Relaxed structures: NbSSe

A second layer was laid on a sheet of NbSSe, in different stackings. The atoms and the in-plane lattice relaxed, and the threefold axis kept the layers from sliding.

A sheet of NbSSe, two layers, turned 180°, Se over a hollow, relaxed in PBE+D3(BJ) (GPAW):
6
Lattice="3.3645 0 0 -1.6822 2.9137 0 0 0 22.4597" pbc="T T F"
Se 0 0 6.623
Nb 1.682 0.971 8.364
S 0 0 9.863
Se 0 1.942 12.598
Nb 1.682 0.971 14.321
S 0 1.942 15.84
